Computed properties of In6GaN7 (R3)

In6GaN7 was derived from In6GaP7 (R3; itself made from InP by substitution) by replacing P by N.

We optimised the atoms and lattice with plane-wave r2SCAN in VASP, keeping the symmetry. We then ran the hybrid HSE06 (VASP) on the result. For comparison we relaxed it with PBEsol (VASP).

Computing times, on virtual CPUs of a shared Intel Xeon server
Method | k-points | One run
r2SCAN (VASP) | 4×4×4 | 2.9 min on 2 CPUs
PBEsol (VASP) | 4×4×4 | 3.3 min on 1 CPU
mBJ (VASP) | 4×4×4 | 5.7 min on 1 CPU
TASK (VASP) | 4×4×4 | 27 min on 1 CPU
r2SCAN0 (VASP) | 2×2×2 | 4.5 min on 2 CPUs
HSE06 (VASP) | 2×2×2 | 5.8 min on 2 CPUs
One run is the wall time to compute the 14-atom cell from scratch, at fixed geometry with those k-points, plus any analysis of its bands, orbitals and charges, which differs between methods.

The crystal is trigonal (R3). Its primitive cell in fractional coordinates:
a, b, c = 6.037, 6.037, 6.037 Å; α, β, γ = 99.57°, 99.57°, 99.57°
N 0.4196 0.818 0.6806
N 0.1075 0.2439 0.5336
N 0.818 0.6806 0.4196
N 0.5336 0.1075 0.2439
N 0.2439 0.5336 0.1075
N 0.9462 0.9462 0.9462
N 0.6806 0.4196 0.818
Ga 0.7152 0.7152 0.7152
In 0.2823 0.8543 0.9921
In 0.9921 0.2823 0.8543
In 0.4368 0.1463 0.5737
In 0.1463 0.5737 0.4368
In 0.8543 0.9921 0.2823
In 0.5737 0.4368 0.1463

In has 4 N at 2.15 to 2.18 Å; Ga has 4 N at 1.97 Å.

Method | Band gap (eV) | Formation energy (eV/atom) | Volume per atom (Å³)
r2SCAN | 0.10 | −0.179 | 14.97
HSE06 | 0.78 | n/a | n/a
PBEsol | 0.00 | −0.092 | 14.85

The r2SCAN gap is so narrow that the bands may be crossed or inverted. r2SCAN0 typically makes a semiconductor's gap 0.7 eV too wide. The hybrid r2SCAN0 in the program VASP disagrees on the band gap, giving 1.67 eV.

At 0 K, the machine-learned potential SevenNet-l3i5+D3(BJ) finds no imaginary vibration at the zone centre.